Relaxed structures: V2GaC

In V2GaC, a fraction x of the C atoms was replaced by B. Every composition used one cell of 16 atoms with 4 of these sites, and the atoms and the lattice relaxed.

V8Ga4BC3 (R3m), relaxed in PBEsol (GPAW):
{"group": "R3m", "cell": {"a": 5.813, "c": 19.357}, "sites": [["B", "3a", 0, 0, 0.1096], ["C", "9b", 0.1669, 0.3337, 0.4433], ["Ga", "3a", 0, 0, 0.9438], ["Ga", "9b", 0.1677, 0.3353, 0.2752], ["V", "3a", 0, 0, 0.5], ["V", "3a", 0, 0, 0.7193], ["V", "9b", 0.0052, 0.5026, 0.5013], ["V", "9b", 0.1703, 0.3407, 0.0513]]}

V4Ga2BC (Pm), relaxed in r2SCAN (VASP):
{"group": "Pm", "cell": {"a": 5.071, "b": 2.921, "c": 6.727, "beta": 104.61}, "sites": [["B", "1b", 0.8906, 0.5, 0.1707], ["C", "1a", 0.3894, 0, 0.1697], ["Ga", "1a", 0.5559, 0, 0.676], ["Ga", "1b", 0.0598, 0.5, 0.6701], ["V", "1a", 0.0033, 0, 0.9927], ["V", "1a", 0.7751, 0, 0.3494], ["V", "1b", 0.2885, 0.5, 0.3449], ["V", "1b", 0.4944, 0.5, 0.9975]]}

V4Ga2BC (Pm), relaxed in PBEsol (GPAW):
{"group": "Pm", "cell": {"a": 5.06, "b": 2.915, "c": 6.696, "beta": 104.65}, "sites": [["B", "1b", 0.8907, 0.5, 0.1708], ["C", "1a", 0.3895, 0, 0.17], ["Ga", "1a", 0.5564, 0, 0.6759], ["Ga", "1b", 0.059, 0.5, 0.6697], ["V", "1a", 0.0038, 0, 0.9931], ["V", "1a", 0.7748, 0, 0.3491], ["V", "1b", 0.2887, 0.5, 0.3445], ["V", "1b", 0.4941, 0.5, 0.998]]}

V8Ga4B3C (R3m), relaxed in PBEsol (GPAW):
{"group": "R3m", "cell": {"a": 5.863, "c": 19.499}, "sites": [["B", "9b", 0.0007, 0.5003, 0.6099], ["C", "3a", 0, 0, 0.61], ["Ga", "3a", 0, 0, 0.4408], ["Ga", "9b", 0.0026, 0.5013, 0.443], ["V", "3a", 0, 0, 0.0035], ["V", "3a", 0, 0, 0.2159], ["V", "9b", 0.0081, 0.5041, 0.2175], ["V", "9b", 0.1697, 0.3395, 0.3349]]}

V2GaB (R3m), relaxed in r2SCAN (VASP):
{"group": "R3m", "cell": {"a": 2.958, "c": 19.608}, "sites": [["B", "3a", 0, 0, 0.39], ["Ga", "3a", 0, 0, 0.5575], ["V", "3a", 0, 0, 0.7835], ["V", "3a", 0, 0, 0.9975]]}

V2GaB (R3m), relaxed in PBEsol (GPAW):
{"group": "R3m", "cell": {"a": 2.949, "c": 19.525}, "sites": [["B", "3a", 0, 0, 0.39], ["Ga", "3a", 0, 0, 0.5575], ["V", "3a", 0, 0, 0.7836], ["V", "3a", 0, 0, 0.9974]]}
